Relaxed structures: Pb5Zn2Se3Te4

In Pb5Zn2Se3Te4, every Pb atom was replaced by Cd, Sn or Eu. Each began in the structure of Pb5Zn2Se3Te4, and the atoms and the lattice relaxed within its symmetry.

Pb5Zn2Se3Te4 (Imm2), unstable to distortion according to a learned potential, relaxed in r2SCAN (VASP):
{"group": "Imm2", "cell": {"a": 4.261, "b": 6.302, "c": 31.419}, "sites": [["Pb", "2b", 0, 0.5, 0.0053], ["Pb", "2b", 0, 0.5, 0.2829], ["Pb", "2b", 0, 0.5, 0.4441], ["Pb", "2b", 0, 0.5, 0.7116], ["Pb", "2b", 0, 0.5, 0.8531], ["Se", "2a", 0, 0, 0.0075], ["Se", "2a", 0, 0, 0.1311], ["Se", "2a", 0, 0, 0.277], ["Te", "2a", 0, 0, 0.4265], ["Te", "2a", 0, 0, 0.5789], ["Te", "2a", 0, 0, 0.6969], ["Te", "2a", 0, 0, 0.8539], ["Zn", "2b", 0, 0.5, 0.1399], ["Zn", "2b", 0, 0.5, 0.5911]]}

Sn5Zn2Se3Te4 (Imm2), unstable to distortion according to a learned potential, relaxed in r2SCAN (VASP):
{"group": "Imm2", "cell": {"a": 4.226, "b": 6.161, "c": 30.818}, "sites": [["Se", "2a", 0, 0, 0.0014], ["Se", "2a", 0, 0, 0.1324], ["Se", "2a", 0, 0, 0.2773], ["Sn", "2b", 0, 0.5, 0.0052], ["Sn", "2b", 0, 0.5, 0.2835], ["Sn", "2b", 0, 0.5, 0.4406], ["Sn", "2b", 0, 0.5, 0.7148], ["Sn", "2b", 0, 0.5, 0.8553], ["Te", "2a", 0, 0, 0.426], ["Te", "2a", 0, 0, 0.5761], ["Te", "2a", 0, 0, 0.699], ["Te", "2a", 0, 0, 0.8527], ["Zn", "2b", 0, 0.5, 0.1426], ["Zn", "2b", 0, 0.5, 0.593]]}

Cd5Zn2Se3Te4 (Imm2), held on the lattice of Pb5Zn2Se3Te4, relaxed in PBEsol (VASP):
{"group": "Imm2", "cell": {"a": 4.206, "b": 6.218, "c": 30.319}, "sites": [["Cd", "2b", 0, 0.5, 0.282], ["Cd", "2b", 0, 0.5, 0.4437], ["Cd", "2b", 0, 0.5, 0.7219], ["Cd", "2b", 0, 0.5, 0.8521], ["Cd", "2b", 0, 0.5, 0.9987], ["Se", "2a", 0, 0, 0.1385], ["Se", "2a", 0, 0, 0.2798], ["Se", "2a", 0, 0, 0.9967], ["Te", "2a", 0, 0, 0.4248], ["Te", "2a", 0, 0, 0.5744], ["Te", "2a", 0, 0, 0.7039], ["Te", "2a", 0, 0, 0.8481], ["Zn", "2b", 0, 0.5, 0.1385], ["Zn", "2b", 0, 0.5, 0.5968]]}
